Relaxed structures: HgZn3S4

One point defect at a time was put into HgZn3S4: S vacancy (site 3 of 8); Zn vacancy (site 1 of 6); S-on-Hg antisite (site 2 of 2). The perfect cell has 32 atoms. Its lattice was held, and the atoms relaxed.

HgZn3S4 (Pm), relaxed in r2SCAN:
{"group": "Pm", "cell": {"a": 6.756, "b": 3.878, "c": 12.85, "beta": 90.27}, "sites": [["Hg", "1b", 0.1796, 0.5, 0.507], ["Hg", "1b", 0.8344, 0.5, 0.2561], ["S", "1a", 0.3319, 0, 0.9381], ["S", "1a", 0.3569, 0, 0.4222], ["S", "1a", 0.6528, 0, 0.1721], ["S", "1a", 0.6591, 0, 0.691], ["S", "1b", 0.1635, 0.5, 0.7028], ["S", "1b", 0.181, 0.5, 0.1797], ["S", "1b", 0.8178, 0.5, 0.451], ["S", "1b", 0.8334, 0.5, 0.9352], ["Zn", "1a", 0.3323, 0, 0.757], ["Zn", "1a", 0.338, 0, 0.2392], ["Zn", "1a", 0.6612, 0, 0.5071], ["Zn", "1a", 0.6661, 0, 0.9923], ["Zn", "1b", 0.1659, 0.5, 0.9968], ["Zn", "1b", 0.8262, 0.5, 0.7523]]}

HgZn3S4 (Pm), relaxed in PBEsol:
{"group": "Pm", "cell": {"a": 6.709, "b": 3.853, "c": 12.753, "beta": 90.2}, "sites": [["Hg", "1b", 0.1778, 0.5, 0.5065], ["Hg", "1b", 0.8337, 0.5, 0.2552], ["S", "1a", 0.332, 0, 0.9383], ["S", "1a", 0.3563, 0, 0.423], ["S", "1a", 0.6525, 0, 0.1725], ["S", "1a", 0.6603, 0, 0.6911], ["S", "1b", 0.1644, 0.5, 0.7024], ["S", "1b", 0.1805, 0.5, 0.1801], ["S", "1b", 0.8177, 0.5, 0.4502], ["S", "1b", 0.8338, 0.5, 0.9354], ["Zn", "1a", 0.3329, 0, 0.7567], ["Zn", "1a", 0.3371, 0, 0.24], ["Zn", "1a", 0.6615, 0, 0.5072], ["Zn", "1a", 0.6662, 0, 0.9922], ["Zn", "1b", 0.1662, 0.5, 0.997], ["Zn", "1b", 0.8272, 0.5, 0.7522]]}

A neutral S vacancy (site 3 of 8) in HgZn3S4 (Pm), 32-atom cell, relaxed in r2SCAN:
31
Lattice="0 -7.755 0 6.756 -3.8775 0.016 0.0302 3.8775 12.8501" pbc="T T T"
S 2.404 -5.816 2.224
S 2.33 -1.939 2.231
S 5.585 -7.779 2.309
S 5.585 -3.854 2.309
Zn 4.548 -5.816 3.082
Zn 4.477 -1.939 3.083
Hg 1.175 -3.917 3.385
Hg 1.175 0.04 3.385
S 4.459 -5.816 5.435
S 4.417 -1.939 5.431
S 1.448 -3.994 5.903
S 1.448 0.117 5.903
Hg 5.747 -7.755 6.384
Hg 5.747 -3.877 6.384
Zn 2.332 -1.939 6.466
Zn 2.657 -5.816 7.091
S 2.307 -1.939 8.885
S 5.587 -7.748 8.965
S 5.587 -3.885 8.965
Zn 4.052 -5.816 9.257
Zn 0.916 -3.552 9.784
Zn 4.56 -1.939 9.752
Zn 0.916 -0.325 9.784
S 4.446 -5.816 11.855
S 1.105 -3.869 12.037
S 1.105 -0.009 12.037
S 4.522 -1.939 12.065
Zn 5.569 -3.941 12.799
Zn 2.28 -1.939 12.779
Zn 5.569 0.063 12.799
Zn 2.301 1.939 12.759

A neutral S vacancy (site 3 of 8) in HgZn3S4 (Pm), 32-atom cell, relaxed in PBEsol:
31
Lattice="0 -7.7069 0 6.7093 -3.8535 0.0115 0.0217 3.8535 12.7531" pbc="T T T"
S 2.389 -5.78 2.206
S 2.31 -1.927 2.222
S 5.547 -7.73 2.293
S 5.547 -3.83 2.293
Zn 4.519 -5.78 3.068
Zn 4.447 -1.927 3.065
Hg 1.167 -3.898 3.348
Hg 1.167 0.044 3.348
S 4.41 -5.78 5.408
S 4.388 -1.927 5.395
S 1.429 -3.976 5.85
S 1.429 0.122 5.85
Hg 5.701 -7.704 6.338
Hg 5.701 -3.856 6.338
Zn 2.306 -1.927 6.407
Zn 2.615 -5.78 7.043
S 2.292 -1.927 8.803
S 5.533 -7.691 8.89
S 5.533 -3.869 8.89
Zn 4.021 -5.78 9.214
Zn 0.918 -3.545 9.694
Zn 4.521 -1.927 9.667
Zn 0.918 -0.308 9.694
S 4.408 -5.78 11.757
S 1.091 -3.847 11.946
S 1.091 -0.006 11.946
S 4.486 -1.927 11.971
Zn 5.527 -3.915 12.697
Zn 2.255 -1.927 12.672
Zn 5.527 0.062 12.697
Zn 2.275 1.927 12.664

A neutral Zn vacancy (site 1 of 6) in HgZn3S4 (Pm), 32-atom cell, relaxed in r2SCAN:
31
Lattice="0 -7.755 0 6.756 -3.8775 0.016 0.0302 3.8775 12.8501" pbc="T T T"
S 2.408 -5.816 1.978
S 2.339 -1.939 2.234
S 5.559 -7.754 2.341
S 5.559 -3.878 2.341
Zn 4.433 -5.816 3.076
Zn 4.488 -1.939 3.072
Hg 1.223 -4.018 3.226
Hg 1.223 0.14 3.226
S 4.344 -5.816 5.441
S 4.352 -1.939 5.443
S 1.242 -3.88 5.758
S 1.242 0.003 5.758
Hg 5.566 -7.753 6.54
Zn 2.289 -5.816 6.548
Hg 5.566 -3.88 6.54
Zn 2.291 -1.939 6.539
S 2.306 -5.816 8.895
S 2.298 -1.939 8.897
S 5.653 -7.758 9.047
S 5.653 -3.875 9.047
Zn 1.177 -3.883 9.746
Zn 1.177 0.006 9.746
Zn 4.516 -5.816 9.765
Zn 4.503 -1.939 9.807
S 1.137 -3.899 12.048
S 1.137 0.021 12.048
S 4.535 -5.816 12.092
S 4.562 -1.939 12.098
Zn 2.243 1.939 12.742
Zn 5.683 -3.848 12.808
Zn 5.683 -0.03 12.808

A neutral Zn vacancy (site 1 of 6) in HgZn3S4 (Pm), 32-atom cell, relaxed in PBEsol:
31
Lattice="0 -7.7069 0 6.7093 -3.8535 0.0115 0.0217 3.8535 12.7531" pbc="T T T"
S 2.388 -5.78 1.92
S 2.318 -1.927 2.221
S 5.521 -7.706 2.322
S 5.521 -3.855 2.322
Zn 4.39 -5.78 3.049
Zn 4.457 -1.927 3.054
Hg 1.215 -3.999 3.185
Hg 1.215 0.146 3.185
S 4.312 -5.78 5.4
S 4.325 -1.927 5.409
S 1.231 -3.858 5.7
S 1.231 0.004 5.7
Hg 5.535 -7.701 6.481
Zn 2.268 -5.78 6.503
Hg 5.535 -3.859 6.481
Zn 2.271 -1.927 6.488
S 2.278 -5.78 8.834
S 2.27 -1.927 8.83
S 5.606 -7.711 8.974
S 5.606 -3.849 8.974
Zn 4.479 -5.78 9.688
Zn 1.158 -3.859 9.68
Zn 4.463 -1.927 9.735
Zn 1.158 0.005 9.68
S 4.496 -5.78 12.005
S 1.132 -3.856 11.973
S 4.499 -1.927 12.018
S 1.132 0.002 11.973
Zn 2.215 1.927 12.641
Zn 5.637 -3.819 12.705
Zn 5.637 -0.035 12.705

A neutral S-on-Hg antisite (site 2 of 2) in HgZn3S4 (Pm), 32-atom cell, relaxed in r2SCAN:
32
Lattice="0 -7.755 0 6.756 -3.8775 0.016 0.0302 3.8775 12.8501" pbc="T T T"
S 2.378 -5.792 2.21
S 2.378 -1.963 2.21
S 5.691 -7.755 2.319
S 5.566 -3.878 2.338
Zn 4.538 -5.872 2.95
Zn 4.538 -1.883 2.95
Hg 1.186 0 3.243
Hg 1.297 -3.878 3.494
S 4.208 -5.967 5.372
S 4.208 -1.788 5.372
S 1.161 0 5.771
S 1.222 -3.878 5.907
S 4.844 -7.755 6.341
Zn 2.165 -5.805 6.61
Hg 5.532 -3.878 6.558
Zn 2.165 -1.95 6.61
S 2.379 -5.833 8.927
S 2.379 -1.922 8.927
S 5.661 -3.878 9.048
S 5.805 -7.755 9.066
Zn 4.621 -5.909 9.738
Zn 1.246 -3.878 9.71
Zn 4.621 -1.846 9.738
Zn 1.216 0 9.657
S 1.188 0 12.005
S 4.587 -5.815 12.081
S 1.216 -3.878 12.067
S 4.587 -1.94 12.081
Zn 2.329 -1.927 12.742
Zn 2.329 1.927 12.742
Zn 5.714 -3.878 12.814
Zn 5.715 0 12.805

A neutral S-on-Hg antisite (site 2 of 2) in HgZn3S4 (Pm), 32-atom cell, relaxed in PBEsol:
32
Lattice="0 -7.7069 0 6.7093 -3.8535 0.0115 0.0217 3.8535 12.7531" pbc="T T T"
S 2.373 -5.762 2.198
S 2.373 -1.945 2.198
S 5.663 -7.707 2.307
S 5.536 -3.853 2.323
Zn 4.519 -5.836 2.958
Zn 4.519 -1.871 2.958
Hg 1.182 0 3.222
Hg 1.306 -3.853 3.449
S 4.201 -5.893 5.359
S 4.201 -1.814 5.359
S 1.182 0 5.723
S 1.141 -3.853 5.851
S 4.795 -7.707 6.378
Zn 2.153 -5.746 6.537
Hg 5.51 -3.853 6.467
Zn 2.153 -1.961 6.537
S 2.342 -5.792 8.85
S 2.342 -1.915 8.85
S 5.731 -7.707 8.96
S 5.614 -3.853 8.957
Zn 1.222 -3.853 9.619
Zn 1.191 0 9.575
Zn 4.564 -5.852 9.651
Zn 4.564 -1.854 9.651
S 1.17 0 11.914
S 4.547 -5.779 11.98
S 1.188 -3.853 11.964
S 4.547 -1.928 11.98
Zn 2.304 -1.917 12.643
Zn 2.304 1.917 12.643
Zn 5.663 -3.853 12.719
Zn 5.661 0 12.713
